Computed properties of Mn2IrCo2PtAl2 (Imma)

This crystal was modelled from Mn2IrCo2PdAl2 (P-4m2) by rearranging the Al and Mn atoms into a pattern of space group Imma, then replacing Pd by Pt.

Method
VASP relaxed the cell in PBEsol, with PBE PAW potentials (Al, Mn_pv, Co, Ir, Pt), a 500 eV cutoff, Gaussian smearing of 0.1 eV. A copy was also relaxed with the machine-learned potential SevenNet-l3i5.

Computing times, on virtual CPUs of a shared AMD EPYC server
Method | k-points | One run
PBEsol (VASP) | 6×6×6 | not given
r2SCAN (VASP) | 6×6×6 | not given
SevenNet-l3i5 | n/a | 1.2 s on 1 CPU
PBEsol+DMFT (w2dynamics) | 6×6×6 | 11 min on 16 CPUs
One run is the wall time to compute the 16-atom cell from scratch, at fixed geometry with those k-points, plus any analysis of its bands, orbitals and charges, which differs between methods. DMFT's k-points and times are for primitive cells, which can have fewer atoms, and one run covers its bands and all the iterations of its loop.

The formation energy's elemental references include antiferromagnetic fcc Mn. The spins were started parallel, and another order may lie lower.

Structure
The crystal is orthorhombic (Imma). Its primitive cell in POSCAR format:
Mn2IrCo2PtAl2
1.0
-4.1217 4.1217 0
-4.2075 -4.2075 0
4.1646 0.0429 5.8486
Al Mn Co Pt Ir
4 4 4 2 2
Direct
0.6255 0.1255 0.7511
0.8745 0.8745 0.2489
0.8745 0.3745 0.2489
0.6255 0.6255 0.7511
0.127 0.627 0.754
0.373 0.373 0.246
0.373 0.873 0.246
0.127 0.127 0.754
0.0091 0 0
0.4909 0.5 0
0.25 0.75 0.5
0.75 0.25 0.5
0.25 0.25 0.5
0.75 0.75 0.5
0.9964 0.5 0
0.5036 0 0

Properties
Property | Method and value
Formation energy (eV/atom) | PBEsol gives −0.457, SevenNet-l3i5 gives −0.465
Spin moment per atom (μB) | PBEsol gives 1.14
Volume per atom (Å³) | PBEsol gives 12.68, SevenNet-l3i5 gives 13.33
Bulk modulus (GPa) | SevenNet-l3i5 gives 193

It has no band gap in PBEsol, and the states at the Fermi level are mainly Mn d and Co d. Dynamical mean-field theory (PBEsol+DMFT in w2dynamics; U = 7.3 eV and J = 0.88 eV on Co d; U = 6 eV and J = 0.76 eV on Mn d) describes the paramagnet at 600 K. Such results depend on U and J. The paramagnet is a bad metal, in which d electrons of Mn scatter too strongly to form quasiparticles, so it has no mass enhancement. It has unscreened d moments of up to 3.6 μB.

Stability
At 0 K, SevenNet-l3i5 finds no imaginary vibration in a supercell of 64 atoms.